Relaxed structures: Ca3Ni2Zn2Sb4

One point defect at a time was put into Ca3Ni2Zn2Sb4: Zn-on-Ca antisite (9-fold site); Ni vacancy; Sb vacancy (4-fold site). The perfect cell has 33 atoms. Its lattice was held, and the atoms relaxed.

A neutral Zn-on-Ca antisite (9-fold site) in Ca3Ni2Zn2Sb4 (P-3m1), 33-atom cell, relaxed in r2SCAN:
{"group": "P31m", "cell": {"a": 7.498, "c": 16.171}, "sites": [["Ca", "1a", 0, 0, 0.0052], ["Ca", "1a", 0, 0, 0.7377], ["Ca", "2b", "1/3", "2/3", 0.0032], ["Ca", "2b", "1/3", "2/3", 0.2684], ["Ca", "2b", "1/3", "2/3", 0.738], ["Ni", "3c", 0, 0.3161, 0.1801], ["Ni", "3c", 0, 0.6666, 0.8697], ["Sb", "3c", 0, 0.3098, 0.3702], ["Sb", "3c", 0, 0.3329, 0.8687], ["Sb", "3c", 0, 0.6547, 0.1388], ["Sb", "3c", 0, 0.6648, 0.6018], ["Zn", "1a", 0, 0, 0.2152], ["Zn", "3c", 0, 0.3308, 0.55], ["Zn", "3c", 0, 0.6468, 0.4283]]}

A neutral Zn-on-Ca antisite (9-fold site) in Ca3Ni2Zn2Sb4 (P-3m1), 33-atom cell, relaxed in PBEsol:
{"group": "P31m", "cell": {"a": 7.442, "c": 15.932}, "sites": [["Ca", "1a", 0, 0, 0.0075], ["Ca", "1a", 0, 0, 0.7392], ["Ca", "2b", "1/3", "2/3", 0.0042], ["Ca", "2b", "1/3", "2/3", 0.2682], ["Ca", "2b", "1/3", "2/3", 0.7396], ["Ni", "3c", 0, 0.3169, 0.1845], ["Ni", "3c", 0, 0.6664, 0.8715], ["Sb", "3c", 0, 0.2993, 0.3637], ["Sb", "3c", 0, 0.3327, 0.8697], ["Sb", "3c", 0, 0.6545, 0.1397], ["Sb", "3c", 0, 0.6637, 0.6005], ["Zn", "1a", 0, 0, 0.2201], ["Zn", "3c", 0, 0.3294, 0.5464], ["Zn", "3c", 0, 0.6384, 0.4269]]}

A neutral Ni vacancy in Ca3Ni2Zn2Sb4 (P-3m1), 33-atom cell, spin-polarized, relaxed in r2SCAN:
{"group": "P31m", "cell": {"a": 7.498, "c": 16.171}, "sites": [["Ca", "3c", 0, 0.6639, 0.0011], ["Ca", "3c", 0, 0.6651, 0.2599], ["Ca", "3c", 0, 0.6664, 0.7393], ["Ni", "2b", "1/3", "2/3", 0.1331], ["Ni", "3c", 0, 0.3327, 0.8685], ["Sb", "1a", 0, 0, 0.384], ["Sb", "1a", 0, 0, 0.8701], ["Sb", "2b", "1/3", "2/3", 0.3868], ["Sb", "2b", "1/3", "2/3", 0.8677], ["Sb", "3c", 0, 0.3322, 0.6132], ["Sb", "3c", 0, 0.335, 0.1318], ["Zn", "1a", 0, 0, 0.5563], ["Zn", "2b", "1/3", "2/3", 0.558], ["Zn", "3c", 0, 0.3324, 0.4415]]}

A neutral Ni vacancy in Ca3Ni2Zn2Sb4 (P-3m1), 33-atom cell, spin-polarized, relaxed in PBEsol:
{"group": "P31m", "cell": {"a": 7.442, "c": 15.932}, "sites": [["Ca", "3c", 0, 0.6616, 0.001], ["Ca", "3c", 0, 0.6624, 0.2584], ["Ca", "3c", 0, 0.6664, 0.741], ["Ni", "2b", "1/3", "2/3", 0.1334], ["Ni", "3c", 0, 0.3325, 0.8685], ["Sb", "1a", 0, 0, 0.3811], ["Sb", "1a", 0, 0, 0.8713], ["Sb", "2b", "1/3", "2/3", 0.3858], ["Sb", "2b", "1/3", "2/3", 0.8678], ["Sb", "3c", 0, 0.3307, 0.1314], ["Sb", "3c", 0, 0.3312, 0.6146], ["Zn", "1a", 0, 0, 0.5537], ["Zn", "2b", "1/3", "2/3", 0.5578], ["Zn", "3c", 0, 0.3314, 0.4424]]}

A neutral Sb vacancy (4-fold site) in Ca3Ni2Zn2Sb4 (P-3m1), 33-atom cell, relaxed in r2SCAN:
{"group": "P31m", "cell": {"a": 7.498, "c": 16.171}, "sites": [["Ca", "3c", 0, 0.661, 0.2615], ["Ca", "3c", 0, 0.6653, 0.7383], ["Ca", "3c", 0, 0.6656, 0.001], ["Ni", "1a", 0, 0, 0.1445], ["Ni", "2b", "1/3", "2/3", 0.1366], ["Ni", "3c", 0, 0.3332, 0.8666], ["Sb", "1a", 0, 0, 0.8686], ["Sb", "2b", "1/3", "2/3", 0.3913], ["Sb", "2b", "1/3", "2/3", 0.8675], ["Sb", "3c", 0, 0.3125, 0.6096], ["Sb", "3c", 0, 0.3315, 0.1348], ["Zn", "1a", 0, 0, 0.5125], ["Zn", "2b", "1/3", "2/3", 0.566], ["Zn", "3c", 0, 0.3151, 0.4437]]}

A neutral Sb vacancy (4-fold site) in Ca3Ni2Zn2Sb4 (P-3m1), 33-atom cell, relaxed in PBEsol:
{"group": "P31m", "cell": {"a": 7.442, "c": 15.932}, "sites": [["Ca", "3c", 0, 0.662, 0.7392], ["Ca", "3c", 0, 0.6637, 0.262], ["Ca", "3c", 0, 0.6662, 0.0015], ["Ni", "1a", 0, 0, 0.1436], ["Ni", "2b", "1/3", "2/3", 0.1379], ["Ni", "3c", 0, 0.333, 0.8665], ["Sb", "1a", 0, 0, 0.8682], ["Sb", "2b", "1/3", "2/3", 0.3909], ["Sb", "2b", "1/3", "2/3", 0.8686], ["Sb", "3c", 0, 0.3073, 0.61], ["Sb", "3c", 0, 0.332, 0.1348], ["Zn", "1a", 0, 0, 0.5086], ["Zn", "2b", "1/3", "2/3", 0.5664], ["Zn", "3c", 0, 0.314, 0.4417]]}
